Computed properties of AlV4Mo5 (P4/mmm)

This crystal was built from TaNb4Mo5 (P4/mmm) by replacing Ta by Al, then replacing Nb by V.

Method
We optimised the atoms and lattice with plane-wave r2SCAN in VASP, keeping the symmetry. For comparison we relaxed it with PBEsol (VASP) and the machine-learned potential PET-OMAD-S.

Computing times, on virtual CPUs of a shared Intel Xeon server
Method | k-points | One run
r2SCAN (VASP) | 9×9×2 | not given
r2SCAN (GPAW) | 9×9×2 | 4 min on 8 CPUs
PBEsol (VASP) | 9×9×2 | not given
OFR2 (VASP) | 9×9×2 | not given
PET-OMAD-S | n/a | under 1 s on 1 CPU
One run is the wall time to compute the 10-atom cell from scratch, at fixed geometry with those k-points, plus any analysis of its bands, orbitals and charges, which differs between methods.

The density of states is a broadened average over interpolated bands, and can be 20% or more from the value at the Fermi level itself.

Structure
The crystal is tetragonal (P4/mmm). Its primitive cell in JSON:
{"lattice_angstrom": [[3.0778, 0.0, 0.0], [0.0, 3.0778, 0.0], [0.0, 0.0, 15.335]], "species": ["V", "V", "V", "V", "Mo", "Mo", "Mo", "Mo", "Mo", "Al"], "fractional": [[0.0, 0.0, 0.2011], [0.0, 0.0, 0.7989], [0.0, 0.0, 0.401], [0.0, 0.0, 0.599], [0.5, 0.5, 0.5], [0.5, 0.5, 0.1072], [0.5, 0.5, 0.8928], [0.5, 0.5, 0.301], [0.5, 0.5, 0.699], [0.0, 0.0, 0.0]]}

Properties
Method | Formation energy (eV/atom) | Volume per atom (Å³) | Bulk modulus (GPa) | Density of states at E_F (states/eV per atom)
r2SCAN | −0.092 | 14.53 | n/a | 1.00
PBEsol | −0.081 | 14.23 | n/a | 1.00
PET-OMAD-S | −0.090 | 14.20 | 202 | n/a

It has no band gap in r2SCAN, and the states at the Fermi level are mainly Mo d and V d.

Stability
At 0 K, PET-OMAD-S finds no imaginary vibration in a supercell of 40 atoms.